Relaxed structures: Mg2ZnCl6

Biaxial strain was applied to Mg2ZnCl6 in the (100) plane. Positive strain is tensile. Indices refer to the conventional cell of the ordered crystal (C2/m). The atoms and the rest of the lattice relaxed, so that the only stress is the imposed one.

Mg2ZnCl6 (C2/m), -1% biaxial strain in the (100) plane, relaxed in PBE+D3(BJ) (VASP):
{"group": "C2/m", "cell": {"a": 6.24, "b": 10.67, "c": 6.141, "beta": 109.11}, "sites": [["Cl", "4i", 0.2465, 0.5, 0.2378], ["Cl", "8j", 0.2426, 0.1654, 0.2379], ["Mg", "4g", 0, 0.3334, 0], ["Zn", "2a", 0, 0, 0]]}

Mg2ZnCl6 (C2/m), -1% biaxial strain in the (100) plane, relaxed in LDA (CP2K):
{"group": "C2/m", "cell": {"a": 6.201, "b": 10.602, "c": 5.895, "beta": 109.88}, "sites": [["Cl", "4i", 0.2446, 0, 0.7534], ["Cl", "8j", 0.2436, 0.1629, 0.2477], ["Mg", "4g", 0, 0.3334, 0], ["Zn", "2a", 0, 0, 0]]}

Mg2ZnCl6 (C2/m), +1% biaxial strain in the (100) plane, relaxed in PBE+D3(BJ) (VASP):
{"group": "C2/m", "cell": {"a": 6.202, "b": 10.885, "c": 6.265, "beta": 109.91}, "sites": [["Cl", "4i", 0.2495, 0.5, 0.233], ["Cl", "8j", 0.2453, 0.1654, 0.2338], ["Mg", "4g", 0, 0.3333, 0], ["Zn", "2a", 0, 0, 0]]}

Mg2ZnCl6 (C2/m), +1% biaxial strain in the (100) plane, relaxed in LDA (CP2K):
{"group": "C2/m", "cell": {"a": 6.16, "b": 10.817, "c": 6.015, "beta": 110.58}, "sites": [["Cl", "4i", 0.2424, 0, 0.7583], ["Cl", "8j", 0.2455, 0.1628, 0.2433], ["Mg", "4g", 0, 0.3331, 0], ["Zn", "2a", 0, 0, 0]]}

Mg2ZnCl6 (C2/m), +2% biaxial strain in the (100) plane, relaxed in PBE+D3(BJ) (VASP):
{"group": "C2/m", "cell": {"a": 6.183, "b": 10.993, "c": 6.327, "beta": 110.28}, "sites": [["Cl", "4i", 0.2488, 0, 0.7696], ["Cl", "8j", 0.2467, 0.1655, 0.2317], ["Mg", "4g", 0, 0.3332, 0], ["Zn", "2a", 0, 0, 0]]}

Mg2ZnCl6 (C2/m), +2% biaxial strain in the (100) plane, relaxed in LDA (CP2K):
{"group": "C2/m", "cell": {"a": 6.141, "b": 10.924, "c": 6.074, "beta": 110.96}, "sites": [["Cl", "4i", 0.241, 0, 0.7607], ["Cl", "8j", 0.2468, 0.1628, 0.2411], ["Mg", "4g", 0, 0.3331, 0], ["Zn", "2a", 0, 0, 0]]}

Mg2ZnCl6 (C2/m), +2% biaxial strain in the (100) plane, other dimensions held, relaxed in PBE+D3(BJ) (VASP):
{"group": "C2/m", "cell": {"a": 6.235, "b": 10.993, "c": 6.327, "beta": 109.88}, "sites": [["Cl", "4i", 0.2488, 0.5, 0.2293], ["Cl", "8j", 0.2443, 0.1654, 0.2302], ["Mg", "4g", 0, 0.3333, 0], ["Zn", "2a", 0, 0, 0]]}

Mg2ZnCl6 (C2/m), +2% biaxial strain in the (100) plane, other dimensions held, relaxed in LDA (CP2K):
{"group": "C2/m", "cell": {"a": 6.195, "b": 10.924, "c": 6.074, "beta": 110.58}, "sites": [["Cl", "4i", 0.2429, 0, 0.7617], ["Cl", "8j", 0.2444, 0.1627, 0.2395], ["Mg", "4g", 0, 0.3335, 0], ["Zn", "2a", 0, 0, 0]]}
